Relaxed structures: AgCuAl6

In AgCuAl6, every Ag atom was replaced by Ir or Pt. Each began in the structure of AgCuAl6, and the atoms and the lattice relaxed within its symmetry.

AgCuAl6 (P4/mmm), relaxed in r2SCAN (VASP):
{"group": "P4/mmm", "cell": {"a": 5.604, "c": 3.964}, "sites": [["Ag", "1a", 0, 0, 0], ["Al", "2f", 0, 0.5, 0], ["Al", "4k", 0.2578, 0.2578, 0.5], ["Cu", "1c", 0.5, 0.5, 0]]}

AgCuAl6 (P4/mmm), relaxed in PBEsol (VASP):
{"group": "P4/mmm", "cell": {"a": 5.606, "c": 3.973}, "sites": [["Ag", "1a", 0, 0, 0], ["Al", "2f", 0, 0.5, 0], ["Al", "4k", 0.2573, 0.2573, 0.5], ["Cu", "1c", 0.5, 0.5, 0]]}

AgCuAl6 (P4/mmm), relaxed in OFR2 (VASP):
{"group": "P4/mmm", "cell": {"a": 5.59, "c": 3.954}, "sites": [["Ag", "1a", 0, 0, 0], ["Al", "2f", 0, 0.5, 0], ["Al", "4k", 0.2575, 0.2575, 0.5], ["Cu", "1c", 0.5, 0.5, 0]]}

IrCuAl6 (P4/mmm), relaxed in PBEsol (VASP):
{"group": "P4/mmm", "cell": {"a": 5.443, "c": 3.89}, "sites": [["Al", "2f", 0, 0.5, 0], ["Al", "4k", 0.2517, 0.2517, 0.5], ["Cu", "1c", 0.5, 0.5, 0], ["Ir", "1a", 0, 0, 0]]}

IrCuAl6 (P4/mmm), relaxed in OFR2 (VASP):
{"group": "P4/mmm", "cell": {"a": 5.428, "c": 3.877}, "sites": [["Al", "2f", 0, 0.5, 0], ["Al", "4k", 0.2516, 0.2516, 0.5], ["Cu", "1c", 0.5, 0.5, 0], ["Ir", "1a", 0, 0, 0]]}

PtCuAl6 (P4/mmm), relaxed in r2SCAN (VASP):
{"group": "P4/mmm", "cell": {"a": 5.497, "c": 3.896}, "sites": [["Al", "2f", 0, 0.5, 0], ["Al", "4k", 0.255, 0.255, 0.5], ["Cu", "1c", 0.5, 0.5, 0], ["Pt", "1a", 0, 0, 0]]}

PtCuAl6 (P4/mmm), relaxed in PBEsol (VASP):
{"group": "P4/mmm", "cell": {"a": 5.506, "c": 3.904}, "sites": [["Al", "2f", 0, 0.5, 0], ["Al", "4k", 0.2545, 0.2545, 0.5], ["Cu", "1c", 0.5, 0.5, 0], ["Pt", "1a", 0, 0, 0]]}

PtCuAl6 (P4/mmm), relaxed in OFR2 (VASP):
{"group": "P4/mmm", "cell": {"a": 5.49, "c": 3.889}, "sites": [["Al", "2f", 0, 0.5, 0], ["Al", "4k", 0.2546, 0.2546, 0.5], ["Cu", "1c", 0.5, 0.5, 0], ["Pt", "1a", 0, 0, 0]]}
